Relaxed structures: Sr2Cu3Se2O2

One point defect at a time was put into Sr2Cu3Se2O2: Cu vacancy (4-fold site); Se vacancy. The perfect cell has 36 atoms. Its lattice was held, and the atoms relaxed.

Sr2Cu3Se2O2 (I4/mmm), relaxed in r2SCAN:
{"group": "I4/mmm", "cell": {"a": 3.97, "c": 19.114}, "sites": [["Cu", "2a", 0, 0, 0], ["Cu", "4d", 0, 0.5, 0.25], ["O", "4c", 0, 0.5, 0], ["Se", "4e", 0, 0, 0.1712], ["Sr", "4e", 0, 0, 0.4142]]}

Sr2Cu3Se2O2 (I4/mmm), relaxed in PBEsol:
{"group": "I4/mmm", "cell": {"a": 3.943, "c": 18.794}, "sites": [["Cu", "2a", 0, 0, 0], ["Cu", "4d", 0, 0.5, 0.25], ["O", "4c", 0, 0.5, 0], ["Se", "4e", 0, 0, 0.1709], ["Sr", "4e", 0, 0, 0.4135]]}

A neutral Cu vacancy (4-fold site) in Sr2Cu3Se2O2 (I4/mmm), 36-atom cell, relaxed in r2SCAN:
{"group": "C2/m", "cell": {"a": 11.23, "b": 11.23, "c": 9.961, "beta": 106.37}, "sites": [["Cu", "2b", 0, 0.5, 0], ["Cu", "4e", 0.25, 0.25, 0], ["Cu", "4h", 0, 0.126, 0.5], ["Cu", "4h", 0, 0.3776, 0.5], ["Cu", "8j", 0.247, 0.3759, 0.4959], ["O", "8j", 0.1255, 0.3746, 0.0005], ["O", "8j", 0.1348, 0.1349, 0.9995], ["Se", "4i", 0.0836, 0.5, 0.3385], ["Se", "4i", 0.0876, 0, 0.3464], ["Se", "8j", 0.1638, 0.251, 0.655], ["Sr", "4i", 0.201, 0, 0.8321], ["Sr", "4i", 0.2152, 0.5, 0.8329], ["Sr", "8j", 0.0419, 0.2431, 0.1676]]}

A neutral Cu vacancy (4-fold site) in Sr2Cu3Se2O2 (I4/mmm), 36-atom cell, relaxed in PBEsol:
{"group": "C2/m", "cell": {"a": 11.151, "b": 11.151, "c": 9.802, "beta": 106.52}, "sites": [["Cu", "2b", 0, 0.5, 0], ["Cu", "4e", 0.25, 0.25, 0], ["Cu", "4h", 0, 0.1261, 0.5], ["Cu", "4h", 0, 0.3774, 0.5], ["Cu", "8j", 0.2471, 0.3757, 0.4959], ["O", "8j", 0.1251, 0.3751, 0.0006], ["O", "8j", 0.1338, 0.1339, 0.9995], ["Se", "4i", 0.0833, 0.5, 0.3377], ["Se", "4i", 0.0877, 0, 0.3463], ["Se", "8j", 0.164, 0.2511, 0.6558], ["Sr", "4i", 0.2008, 0, 0.8307], ["Sr", "4i", 0.2147, 0.5, 0.8318], ["Sr", "8j", 0.0422, 0.2432, 0.1688]]}

A neutral Se vacancy in Sr2Cu3Se2O2 (I4/mmm), 36-atom cell, relaxed in r2SCAN:
35
Lattice="0 -7.9405 0 7.9405 0 0 -1.9851 -1.9851 9.557" pbc="T T T"
O 1.987 -7.939 0.001
Cu 3.97 -7.941 0.027
O 5.953 -7.94 0.009
O 0.002 -5.953 0.001
O 3.969 -5.945 0.042
Cu 0 -3.97 0.027
O 1.995 -3.972 0.042
Cu 3.97 -3.97 0.032
O 0.001 -1.987 0.009
Cu 0 0 0
O 5.945 -3.971 0.051
O 3.969 -1.995 0.051
Sr 1.974 -5.967 1.656
Sr 5.967 -5.967 1.653
Sr 1.973 -1.974 1.653
Sr 5.967 -1.974 1.658
Se 0.001 -7.94 3.266
Se 3.968 -7.939 3.324
Se 0.001 -3.972 3.324
Cu 3.969 -5.732 4.674
Cu 2.209 -3.971 4.674
Cu 5.729 -3.972 4.676
Cu 3.969 -2.211 4.676
Cu 1.966 -7.939 4.801
Cu 5.974 -7.938 4.798
Cu 0.001 -5.974 4.801
Cu 0.003 -1.967 4.798
Se 5.936 -2.005 6.25
Se 2.005 -5.935 6.262
Se 5.935 -5.935 6.257
Se 2.006 -2.005 6.257
Sr 0.001 -7.94 7.921
Sr 3.97 -7.941 7.912
Sr 0 -3.97 7.912
Sr 3.97 -3.97 7.921

A neutral Se vacancy in Sr2Cu3Se2O2 (I4/mmm), 36-atom cell, relaxed in PBEsol:
35
Lattice="0 -7.8852 0 7.8852 0 0 -1.9713 -1.9713 9.3969" pbc="T T T"
Cu 0 -7.885 0.004
O 1.974 -7.883 0.001
Cu 3.943 -7.885 0.026
O 5.912 -7.884 0.01
O 0.002 -5.912 0.001
O 3.941 -5.904 0.037
Cu 0 -3.943 0.026
O 1.981 -3.944 0.037
Cu 3.943 -3.942 0.017
O 5.904 -3.944 0.046
O 0.001 -1.973 0.01
O 3.942 -1.981 0.046
Sr 1.964 -5.921 1.642
Sr 5.921 -5.921 1.64
Sr 1.964 -1.964 1.64
Sr 5.921 -1.964 1.645
Se 0.001 -7.884 3.207
Se 3.941 -7.884 3.261
Se 0.001 -3.944 3.261
Cu 3.942 -5.719 4.608
Cu 2.166 -3.943 4.608
Cu 5.717 -3.944 4.607
Cu 3.941 -2.168 4.607
Cu 1.955 -7.885 4.718
Cu 5.931 -7.882 4.716
Cu 0 -5.931 4.718
Cu 0.003 -1.955 4.716
Se 5.891 -1.994 6.148
Se 1.993 -5.892 6.157
Se 5.891 -5.891 6.155
Se 1.995 -1.995 6.155
Sr -0.001 -7.886 7.772
Sr 3.944 -7.886 7.766
Sr -0.001 -3.942 7.766
Sr 3.943 -3.942 7.775
